Orthorhombic Mg6Pd2AlGa from first principles

Mg6Pd2AlGa was modelled from Mg3PdGa (Pmmn) by replacing 50% of the Ga by Al in an ordered pattern.

We optimised the atoms and lattice with plane-wave r2SCAN in our DFT code, keeping the symmetry. We then ran the hybrid HISS+SOC (our DFT code) on the result. For comparison we relaxed it with the machine-learned potential PET-MAD-S 1.6 and BEEF-vdW (VASP).

Computing times, on virtual CPUs of a shared AMD EPYC server
Method | k-points | One run
r2SCAN (our DFT code) | 7×4×6 | 1.8 min on 1 CPU
r2SCAN (VASP) | 7×4×6 | not given
BEEF-vdW (VASP) | 7×4×6 | not given
LAK (VASP) | 7×4×6 | not given
HSE06 (our DFT code) | 7×4×6 | 77 s on 6 CPUs
HISS+SOC (our DFT code) | 7×4×6 | 4.2 min on 16 CPUs
PET-MAD-S 1.6 | n/a | under 1 s on 1 CPU
One run is the wall time to compute the 10-atom cell from scratch, at fixed geometry with those k-points, plus any analysis of its bands, orbitals and charges, which differs between methods.

A machine-learned potential finds that this structure, once disturbed, distorts and gains at least 15 meV per atom. HISS+SOC tends to make a metal's bands too wide and its moments too large, so a GGA is often nearer to measurement. HISS is a doubly range-separated hybrid on PBE, with exact exchange only at middle range. BEEF-vdW is a GGA with nonlocal correlation for dispersion forces, fitted with surface chemistry in mind. The density of states is a broadened average over interpolated bands, and can be 20% or more from the value at the Fermi level itself. The k-mesh alone can make changes of about 3% in the density of states, so its trend here is hardly resolved.

The crystal is orthorhombic, Pmm2 (No. 25), with a = 4.508 Å, b = 7.916 Å, c = 5.333 Å. Its sites are Mg 1d (1/2, 1/2, 0.240), 1a (0, 0, 0.754), 2h (1/2, 0.308, 0.725), 2g (0, 0.194, 0.273); Al 1c (1/2, 0, 0.042); Ga 1b (0, 1/2, 0.965); Pd 1c (1/2, 0, 0.507), 1b (0, 1/2, 0.497).

Property | r2SCAN | HISS+SOC | PET-MAD-S 1.6 | BEEF-vdW
Formation energy (eV/atom) | −0.359 | n/a | −0.369 | −0.336
Volume per atom (Å³) | 19.03 | n/a | 18.96 | 19.54
Bulk modulus (GPa) | n/a | n/a | 63 | n/a
Density of states within 0.4 eV of E_F (states/eV per atom) | 0.34 | 0.30 | n/a | 0.34

It has no band gap in r2SCAN. It has none in HSE06 or HISS+SOC either.

At 0 K, PET-MAD-S 1.6 finds it unstable, with imaginary vibration in a supercell of 40 atoms (down to 35i cm⁻¹).